Relaxed structures: Ga3AlN4

One point defect at a time was put into Ga3AlN4: N vacancy (site 1 of 4); Al-on-Ga antisite (site 1 of 3); O interstitial. The perfect cell has 32 atoms. Its lattice was held, and the atoms relaxed.

Ga3AlN4 (Fmm2), relaxed in HSE06 (our DFT code):
{"group": "Fmm2", "cell": {"a": 6.314, "b": 12.629, "c": 8.925}, "sites": [["Al", "8c", 0, 0.1238, 0.8751], ["Ga", "8b", 0.25, 0.25, 0.125], ["Ga", "8c", 0, 0.1263, 0.3749], ["Ga", "8d", 0.2497, 0, 0.125], ["N", "4a", 0, 0, 0.4992], ["N", "4a", 0, 0, 0.9954], ["N", "8c", 0, 0.2457, 0.9975], ["N", "16e", 0.2443, 0.125, 0.7526]]}

Ga3AlN4 (Fmm2), relaxed in PBEsol (our DFT code):
{"group": "Fmm2", "cell": {"a": 6.319, "b": 12.639, "c": 8.931}, "sites": [["Al", "8c", 0, 0.1239, 0.8752], ["Ga", "8b", 0.25, 0.25, 0.125], ["Ga", "8c", 0, 0.1262, 0.3748], ["Ga", "8d", 0.2495, 0, 0.125], ["N", "4a", 0, 0, 0.4993], ["N", "4a", 0, 0, 0.9955], ["N", "8c", 0, 0.246, 0.9976], ["N", "16e", 0.2445, 0.125, 0.7525]]}

Ga3AlN4 (Fmm2), relaxed in vdW-DF3-opt2 (Quantum ESPRESSO):
{"group": "Fmm2", "cell": {"a": 6.352, "b": 12.705, "c": 8.977}, "sites": [["Al", "8c", 0, 0.1238, 0.8752], ["Ga", "8b", 0.25, 0.25, 0.125], ["Ga", "8c", 0, 0.1263, 0.3748], ["Ga", "8d", 0.2494, 0, 0.125], ["N", "4a", 0, 0, 0.4992], ["N", "4a", 0, 0, 0.9949], ["N", "8c", 0, 0.2456, 0.9973], ["N", "16e", 0.2439, 0.125, 0.7528]]}

Ga3AlN4 (Fmm2), relaxed in r2SCAN+D3(BJ) (our DFT code):
{"group": "Fmm2", "cell": {"a": 6.297, "b": 12.596, "c": 8.901}, "sites": [["Al", "8c", 0, 0.1238, 0.8752], ["Ga", "8b", 0.25, 0.25, 0.125], ["Ga", "8c", 0, 0.1263, 0.3748], ["Ga", "8d", 0.2494, 0, 0.125], ["N", "4a", 0, 0, 0.4993], ["N", "4a", 0, 0, 0.9952], ["N", "8c", 0, 0.2457, 0.9974], ["N", "16e", 0.2442, 0.125, 0.7527]]}

A neutral N vacancy (site 1 of 4) in Ga3AlN4 (Fmm2), 32-atom cell, spin-polarized, relaxed in HSE06 (our DFT code):
31
Lattice="-6.3142 0 0 0 -6.3147 -4.4625 0 -6.3147 4.4625" pbc="T T T"
N -6.292 -6.315 -4.427
Al -6.311 -7.858 -3.334
N -1.54 -7.879 -2.256
N -1.526 -4.736 -2.269
N -4.769 -7.815 -2.24
Ga -1.563 -9.462 -1.132
Ga -4.715 -9.444 -1.123
Ga -1.59 -6.312 -1.111
Ga -4.76 -6.188 -1.085
Ga -4.765 -3.282 -1.082
Ga -1.586 -3.159 -1.112
N -6.291 -9.523 0.017
N -3.128 -9.395 -0.013
N -0.028 -6.327 0.039
N -3.16 -3.218 0.031
N -3.163 -6.308 0.051
N -0.03 -3.089 0.058
Al -0.015 -11.066 1.064
Ga -3.209 -11.038 1.073
Ga -6.31 -7.926 1.129
Al -3.158 -7.894 1.114
Al -3.157 -4.751 1.124
Ga -0.005 -4.718 1.125
Ga -3.158 -1.582 1.116
N -4.699 -7.973 2.223
N -1.612 -7.906 2.204
N -4.7 -4.736 2.215
N -1.612 -4.736 2.216
Ga -4.717 -6.343 3.339
Ga -1.56 -6.325 3.328
N -3.127 -6.342 4.434

A neutral N vacancy (site 1 of 4) in Ga3AlN4 (Fmm2), 32-atom cell, spin-polarized, relaxed in PBEsol (our DFT code):
31
Lattice="-6.3189 0 0 0 -6.3197 -4.4655 0 -6.3197 4.4655" pbc="T T T"
N -6.296 -6.311 -4.419
Al 0 -7.869 -3.337
Ga -3.203 -4.746 -3.339
N -1.547 -7.898 -2.254
N -1.53 -4.739 -2.255
N -4.77 -7.841 -2.246
Ga -4.721 -9.462 -1.12
Ga -1.572 -9.48 -1.121
Ga -1.587 -6.322 -1.114
Ga -4.742 -6.205 -1.126
Ga -4.777 -3.265 -1.113
Ga -1.586 -3.155 -1.115
N -6.295 -9.529 0.022
N -3.144 -9.43 0.013
N -3.165 -6.314 0.041
N -0.007 -6.319 0.015
N -3.172 -3.221 0.015
N -0.027 -3.096 0.05
Al -0.017 -11.066 1.095
Ga -6.311 -7.919 1.12
Al -3.16 -7.898 1.112
Al -3.162 -4.754 1.117
Ga -0.003 -4.721 1.121
Ga -3.161 -1.592 1.112
N -4.704 -7.958 2.219
N -1.608 -7.9 2.203
N -4.705 -4.74 2.214
N -1.613 -4.74 2.215
Ga -4.725 -6.338 3.346
Ga -1.562 -6.323 3.338
N -3.137 -6.34 4.448

A neutral N vacancy (site 1 of 4) in Ga3AlN4 (Fmm2), 32-atom cell, spin-polarized, relaxed in r2SCAN (our DFT code):
31
Lattice="-6.316 0 0 0 -6.3165 -4.4636 0 -6.3165 4.4636" pbc="T T T"
N -6.293 -6.316 -4.425
Al -6.312 -7.862 -3.335
N -1.54 -7.883 -2.256
N -1.527 -4.738 -2.269
N -4.771 -7.819 -2.241
Ga -1.565 -9.467 -1.13
Ga -4.716 -9.447 -1.123
Ga -1.591 -6.314 -1.111
Ga -4.757 -6.182 -1.095
Ga -4.768 -3.288 -1.088
Ga -1.586 -3.159 -1.113
N -6.292 -9.525 0.018
N -3.131 -9.402 -0.008
N -0.025 -6.326 0.035
N -3.162 -3.219 0.031
N -3.164 -6.309 0.051
N -0.03 -3.09 0.058
Al -0.015 -11.068 1.067
Ga -3.215 -11.047 1.083
Ga -6.31 -7.925 1.127
Al -3.16 -7.896 1.113
Al -3.157 -4.752 1.124
Ga -0.006 -4.719 1.127
Ga -3.159 -1.583 1.116
N -4.7 -7.972 2.222
N -1.612 -7.907 2.202
N -4.701 -4.737 2.215
N -1.613 -4.737 2.217
Ga -4.719 -6.345 3.34
Ga -1.559 -6.327 3.33
N -3.128 -6.345 4.434

A neutral N vacancy (site 1 of 4) in Ga3AlN4 (Fmm2), 32-atom cell, spin-polarized, relaxed in r2SCAN+D3(BJ) (our DFT code):
31
Lattice="-6.2973 0 0 0 -6.2979 -4.4503 0 -6.2979 4.4503" pbc="T T T"
N -6.274 -6.297 -4.411
Al -6.293 -7.839 -3.326
N -1.536 -7.861 -2.25
N -1.522 -4.724 -2.263
N -4.757 -7.794 -2.234
Ga -4.702 -9.418 -1.12
Ga -1.559 -9.44 -1.125
Ga -1.588 -6.296 -1.109
Ga -4.745 -6.159 -1.095
Ga -4.754 -3.284 -1.09
Ga -1.582 -3.15 -1.11
N -6.272 -9.498 0.02
N -3.121 -9.374 -0.008
N -3.157 -6.29 0.049
N -0.026 -6.307 0.034
N -3.154 -3.21 0.029
N -0.029 -3.081 0.056
Ga -3.207 -11.012 1.082
Al -0.008 -11.036 1.07
Ga -6.292 -7.901 1.124
Al -3.151 -7.872 1.109
Al -3.148 -4.738 1.121
Ga -0.006 -4.706 1.123
Ga -3.15 -1.58 1.112
N -4.686 -7.951 2.216
N -1.608 -7.882 2.196
N -4.687 -4.723 2.209
N -1.609 -4.723 2.211
Ga -4.705 -6.327 3.331
Ga -1.553 -6.307 3.322
N -3.119 -6.325 4.423

A neutral Al-on-Ga antisite (site 1 of 3) in Ga3AlN4 (Fmm2), 32-atom cell, relaxed in HSE06 (our DFT code):
32
Lattice="-6.3142 0 0 0 -6.3147 -4.4625 0 -6.3147 4.4625" pbc="T T T"
N -0.037 -6.315 -4.451
Al -0.004 -7.874 -3.357
Al -0.004 -4.755 -3.357
N -4.771 -7.887 -2.266
N -1.542 -7.898 -2.256
N -4.771 -4.742 -2.266
N -1.542 -4.732 -2.256
Ga -4.735 -9.463 -1.116
Ga -1.579 -9.479 -1.116
Ga -4.733 -6.315 -1.117
Ga -1.58 -6.315 -1.116
Ga -4.735 -3.167 -1.116
Ga -1.579 -3.15 -1.116
N -0.001 -9.519 0.026
N -3.156 -9.412 0.026
N -6.313 -6.315 0.007
N -3.157 -6.315 0.042
N -3.156 -3.218 0.026
N -0.001 -3.111 0.026
Ga -3.153 -11.039 1.106
Al -3.152 -7.873 1.124
Ga -0.005 -7.905 1.126
Al -3.152 -4.756 1.124
Ga -0.005 -4.725 1.126
Ga -3.153 -1.591 1.106
N -4.7 -7.897 2.213
N -1.615 -7.853 2.239
N -1.615 -4.776 2.239
N -4.7 -4.733 2.213
Ga -4.737 -6.315 3.349
Al -1.577 -6.315 3.347
N -3.121 -6.315 4.439

A neutral Al-on-Ga antisite (site 1 of 3) in Ga3AlN4 (Fmm2), 32-atom cell, relaxed in PBEsol (our DFT code):
32
Lattice="-6.3189 0 0 0 -6.3197 -4.4655 0 -6.3197 4.4655" pbc="T T T"
N -0.036 -6.32 -4.453
Al -0.003 -7.881 -3.359
Al -0.003 -4.758 -3.359
N -4.773 -7.894 -2.265
N -1.545 -7.903 -2.256
N -4.773 -4.746 -2.265
N -1.545 -4.736 -2.256
Ga -4.739 -9.471 -1.117
Ga -1.58 -9.486 -1.118
Ga -4.735 -6.32 -1.117
Ga -1.583 -6.32 -1.117
Ga -4.739 -3.168 -1.117
Ga -1.58 -3.153 -1.118
N -0.001 -9.524 0.025
N -3.158 -9.424 0.025
N -6.318 -6.32 0.007
N -3.159 -6.32 0.041
N -3.158 -3.216 0.025
N -0.001 -3.116 0.025
Ga -3.156 -11.049 1.108
Al -3.154 -7.882 1.124
Ga -0.005 -7.911 1.127
Al -3.154 -4.758 1.124
Ga -0.005 -4.729 1.127
Ga -3.156 -1.59 1.108
N -4.705 -7.903 2.215
N -1.615 -7.861 2.24
N -1.615 -4.778 2.24
N -4.705 -4.737 2.215
Al -1.576 -6.32 3.35
Ga -4.742 -6.32 3.352
N -3.125 -6.32 4.443

A neutral Al-on-Ga antisite (site 1 of 3) in Ga3AlN4 (Fmm2), 32-atom cell, relaxed in r2SCAN (our DFT code):
32
Lattice="-6.316 0 0 0 -6.3165 -4.4636 0 -6.3165 4.4636" pbc="T T T"
N -0.038 -6.316 -4.45
Al -0.004 -7.876 -3.358
Al -0.004 -4.757 -3.358
N -4.773 -7.889 -2.266
N -1.542 -7.899 -2.257
N -4.773 -4.744 -2.266
N -1.542 -4.733 -2.257
Ga -4.737 -9.466 -1.116
Ga -1.58 -9.482 -1.117
Ga -4.733 -6.316 -1.116
Ga -1.582 -6.316 -1.116
Ga -4.737 -3.167 -1.116
Ga -1.58 -3.151 -1.117
N -0.001 -9.522 0.026
N -3.156 -9.415 0.026
N -6.315 -6.316 0.007
N -3.158 -6.316 0.044
N -3.156 -3.218 0.026
N -0.001 -3.111 0.026
Ga -3.154 -11.043 1.108
Al -3.153 -7.877 1.124
Ga -0.005 -7.907 1.127
Al -3.153 -4.756 1.124
Ga -0.005 -4.726 1.127
Ga -3.154 -1.59 1.108
N -4.701 -7.899 2.213
N -1.616 -7.855 2.239
N -1.616 -4.778 2.239
N -4.701 -4.734 2.213
Al -1.576 -6.316 3.348
Ga -4.74 -6.316 3.351
N -3.122 -6.316 4.439

A neutral Al-on-Ga antisite (site 1 of 3) in Ga3AlN4 (Fmm2), 32-atom cell, relaxed in r2SCAN+D3(BJ) (our DFT code):
32
Lattice="-6.2973 0 0 0 -6.2979 -4.4503 0 -6.2979 4.4503" pbc="T T T"
N -0.038 -6.298 -4.437
Al -0.004 -7.853 -3.349
Al -0.004 -4.743 -3.349
N -4.759 -7.866 -2.26
N -1.538 -7.876 -2.25
N -4.759 -4.73 -2.26
N -1.538 -4.72 -2.25
Ga -1.575 -9.454 -1.114
Ga -4.723 -9.438 -1.113
Ga -4.718 -6.298 -1.113
Ga -1.578 -6.298 -1.113
Ga -4.723 -3.158 -1.113
Ga -1.575 -3.142 -1.114
N -0.001 -9.494 0.026
N -3.147 -9.387 0.026
N -6.297 -6.298 0.007
N -3.149 -6.298 0.044
N -3.147 -3.209 0.026
N -0.001 -3.102 0.026
Ga -3.145 -11.01 1.104
Al -3.143 -7.853 1.121
Ga -0.005 -7.884 1.123
Al -3.143 -4.742 1.121
Ga -0.005 -4.712 1.123
Ga -3.145 -1.586 1.104
N -4.687 -7.876 2.206
N -1.611 -7.831 2.233
N -1.611 -4.764 2.233
N -4.687 -4.72 2.206
Ga -4.726 -6.298 3.341
Al -1.571 -6.298 3.338
N -3.112 -6.298 4.426

A neutral O interstitial in Ga3AlN4 (Fmm2), 32-atom cell, relaxed in HSE06 (our DFT code):
33
Lattice="-6.3142 0 0 0 -6.3147 -4.4625 0 -6.3147 4.4625" pbc="T T T"
N -3.191 -6.312 -4.459
N -0.027 -6.283 -4.396
Al -0.007 -7.858 -3.354
Al -0.024 -4.717 -3.334
N -4.785 -7.899 -2.275
N -1.549 -7.874 -2.276
N -4.801 -4.833 -2.25
N -1.581 -4.678 -2.291
Ga -1.599 -6.261 -1.183
Ga -1.582 -9.453 -1.132
Ga -4.743 -9.432 -1.124
Ga -4.735 -6.375 -1.114
Ga -1.617 -3.127 -1.132
Ga -4.74 -3.496 -0.875
N -0.042 -6.243 -0.06
N 0 -9.49 0.028
N -3.157 -9.4 -0.022
N -3.123 -6.294 -0.01
N -0.036 -3.096 0.032
N -3.105 -3.278 0.12
Ga -0.097 -7.831 1.029
Ga -3.197 -10.997 1.107
Al -3.128 -7.853 1.074
Ga -0.046 -4.719 1.141
Ga -3.174 -1.604 1.108
Al -3.138 -4.802 1.169
N -4.8 -7.414 1.948
N -1.602 -7.853 2.202
N -4.725 -4.658 2.198
N -1.613 -4.749 2.253
O -4.136 -8.598 2.402
Ga -1.59 -6.316 3.373
Ga -4.782 -6.169 3.388

A neutral O interstitial in Ga3AlN4 (Fmm2), 32-atom cell, relaxed in PBEsol (our DFT code):
33
Lattice="-6.3189 0 0 0 -6.3197 -4.4655 0 -6.3197 4.4655" pbc="T T T"
N -3.195 -6.318 -4.463
N -0.029 -6.289 -4.399
Al -0.008 -7.866 -3.358
N -4.788 -7.904 -2.278
N -1.553 -7.881 -2.278
N -4.804 -4.836 -2.253
N -1.585 -4.681 -2.295
Ga -1.599 -6.265 -1.188
Ga -1.585 -9.46 -1.133
Ga -4.748 -9.438 -1.126
Ga -4.735 -6.38 -1.115
Ga -1.621 -3.13 -1.134
Ga -4.748 -3.506 -0.869
N -0.04 -6.249 -0.062
N -0.001 -9.495 0.025
N -3.162 -9.411 -0.021
N -3.122 -6.299 -0.015
N -0.043 -3.102 0.033
N -3.106 -3.282 0.122
Ga -0.094 -7.839 1.028
Ga -3.201 -11.007 1.106
Al -0.025 -11.038 1.127
Al -3.126 -7.859 1.071
Ga -0.048 -4.725 1.142
Ga -3.178 -1.605 1.106
Al -3.141 -4.81 1.171
N -4.802 -7.415 1.945
N -1.599 -7.86 2.203
N -4.731 -4.659 2.198
N -1.613 -4.755 2.258
O -4.122 -8.595 2.43
Ga -1.591 -6.324 3.376
Ga -4.79 -6.171 3.39

A neutral O interstitial in Ga3AlN4 (Fmm2), 32-atom cell, relaxed in r2SCAN (our DFT code):
33
Lattice="-6.316 0 0 0 -6.3165 -4.4636 0 -6.3165 4.4636" pbc="T T T"
N -3.192 -6.315 -4.462
N -0.028 -6.285 -4.396
Al -0.006 -7.861 -3.356
N -4.787 -7.9 -2.277
N -1.549 -7.877 -2.278
N -4.803 -4.834 -2.252
N -1.581 -4.68 -2.293
Ga -1.601 -6.263 -1.184
Ga -1.584 -9.455 -1.132
Ga -4.744 -9.434 -1.125
Ga -4.734 -6.376 -1.114
Ga -1.617 -3.128 -1.133
Ga -4.743 -3.499 -0.874
N -0.042 -6.246 -0.061
N 0 -9.494 0.027
N -3.159 -9.402 -0.02
N -3.123 -6.297 -0.008
N -0.037 -3.097 0.033
N -3.105 -3.281 0.122
Ga -0.099 -7.836 1.027
Ga -3.198 -11.001 1.106
Al -0.024 -11.034 1.128
Al -3.132 -7.857 1.077
Ga -0.045 -4.722 1.141
Ga -3.175 -1.605 1.107
Al -3.138 -4.803 1.169
N -4.807 -7.404 1.941
N -1.602 -7.855 2.201
N -4.725 -4.658 2.198
N -1.613 -4.751 2.254
O -4.126 -8.599 2.416
Ga -1.589 -6.319 3.373
Ga -4.786 -6.17 3.39

A neutral O interstitial in Ga3AlN4 (Fmm2), 32-atom cell, relaxed in vdW-DF3-opt2 (Quantum ESPRESSO):
33
Lattice="-6.3516 0 0 0 -6.3523 -4.4884 0 -6.3523 4.4884" pbc="T T T"
N -3.212 -6.35 -4.487
N -0.03 -6.322 -4.417
Al -0.008 -7.905 -3.375
N -4.816 -7.944 -2.292
N -1.559 -7.922 -2.293
N -4.834 -4.858 -2.267
N -1.59 -4.706 -2.308
Ga -1.608 -6.298 -1.193
Ga -4.771 -9.486 -1.133
Ga -1.594 -9.509 -1.14
Ga -4.759 -6.412 -1.122
Ga -1.631 -3.146 -1.14
Ga -4.777 -3.522 -0.874
N -0.04 -6.284 -0.062
N 0 -9.552 0.025
N -3.178 -9.453 -0.019
N -3.138 -6.331 -0.01
N -0.045 -3.113 0.036
N -3.123 -3.304 0.125
Ga -0.093 -7.886 1.034
Ga -3.218 -11.062 1.112
Al -0.026 -11.096 1.133
Al -3.142 -7.898 1.077
Ga -0.048 -4.751 1.149
Ga -3.195 -1.615 1.11
Al -3.157 -4.835 1.176
N -4.828 -7.444 1.948
N -1.608 -7.9 2.21
N -4.751 -4.684 2.208
N -1.625 -4.78 2.267
O -4.127 -8.635 2.455
Ga -1.599 -6.357 3.393
Ga -4.818 -6.204 3.408

A neutral O interstitial in Ga3AlN4 (Fmm2), 32-atom cell, relaxed in r2SCAN+D3(BJ) (our DFT code):
33
Lattice="-6.2973 0 0 0 -6.2979 -4.4503 0 -6.2979 4.4503" pbc="T T T"
N -3.183 -6.297 -4.448
N -0.028 -6.267 -4.382
Al -0.007 -7.838 -3.346
N -4.773 -7.877 -2.271
N -1.545 -7.854 -2.271
N -1.577 -4.665 -2.287
N -4.789 -4.82 -2.247
Ga -1.596 -6.244 -1.182
Ga -4.73 -9.406 -1.122
Ga -1.579 -9.427 -1.129
Ga -4.719 -6.358 -1.111
Ga -1.614 -3.119 -1.13
Ga -4.73 -3.491 -0.87
N -0.041 -6.227 -0.062
N 0 -9.467 0.027
N -3.15 -9.374 -0.02
N -3.113 -6.278 -0.009
N -0.039 -3.087 0.032
N -3.095 -3.272 0.122
Ga -0.098 -7.814 1.023
Ga -3.19 -10.968 1.103
Al -0.024 -11.001 1.125
Al -3.121 -7.833 1.073
Ga -0.046 -4.708 1.138
Ga -3.166 -1.601 1.104
Al -3.129 -4.791 1.167
N -4.791 -7.382 1.934
N -1.596 -7.832 2.194
N -1.608 -4.738 2.248
N -4.711 -4.644 2.191
O -4.11 -8.572 2.414
Ga -1.585 -6.301 3.364
Ga -4.773 -6.151 3.38
